In3Al4P7 (R3m)

This crystal was derived from In3Al4As7 (R3m; itself made from AlAs by substitution) by replacing As by P.

How was it computed?
The geometry is from HSE06 (our DFT code, 420 eV cutoff) under symmetry constraints. Values from r2SCAN (our DFT code) and the hybrid HISS+SOC (our DFT code) follow a separate relaxation.

Computing times, on virtual CPUs of a shared AMD EPYC server
Method | k-points | One run
HSE06 (our DFT code) | 4×4×4 | 1.7 min on 2 CPUs
r2SCAN (our DFT code) | 7×7×7 | 2.4 min on 1 CPU
HISS+SOC (our DFT code) | 4×4×4 | 3.3 min on 16 CPUs
One run is the wall time to compute the 14-atom cell from scratch, at fixed geometry with those k-points, plus any analysis of its bands, orbitals and charges, which differs between methods. Semilocal runs correct the energies, forces and stresses of HSE06 (our DFT code) and HISS+SOC (our DFT code) for a coarse k-mesh, and a single run's time leaves them out.

The formation energy's elemental references include orthorhombic P. HISS is a doubly range-separated hybrid on PBE, with exact exchange only at middle range. The HSE06 k-mesh is coarse, which can put its gap about 0.05 eV off.

Where are the atoms?
Trigonal, R3m (No. 160, hexagonal axes), with a = 3.997 Å, c = 68.680 Å
Al 3a (0, 0, 0.0012), 3a (0, 0, 0.7131), 3a (0, 0, 0.1425), 3a (0, 0, 0.5719)
P 3a (0, 0, 0.6785), 3a (0, 0, 0.3904), 3a (0, 0, 0.1082), 3a (0, 0, 0.8198), 3a (0, 0, 0.5376), 3a (0, 0, 0.2491), 3a (0, 0, 0.9669)
In 3a (0, 0, 0.4276), 3a (0, 0, 0.8569), 3a (0, 0, 0.2863)

Al has 4 P at 2.36 to 2.42 Å; In has 4 P at 2.50 to 2.55 Å.

What does the calculation predict?
Property | HSE06 | r2SCAN | HISS+SOC
Band gap (eV) | 2.01 | 1.64 | 2.23
Formation energy (eV/atom) | −0.536 | −0.560 | n/a
Volume per atom (Å³) | 22.63 | 22.67 | 22.31
Harmonic-mean electron mass (m_e) | n/a | 0.360 | 0.336
Harmonic-mean hole mass (m_e) | n/a | 0.32 | 0.34

In HSE06 the gap is indirect. SOGGA11 typically makes a semiconductor's gap 1.0 eV too narrow. SOGGA11 in the program VASP disagrees on the band gap, giving 0.76 eV.

What is known of its stability?
At 0 K, HSE06 finds no imaginary vibration at the zone centre.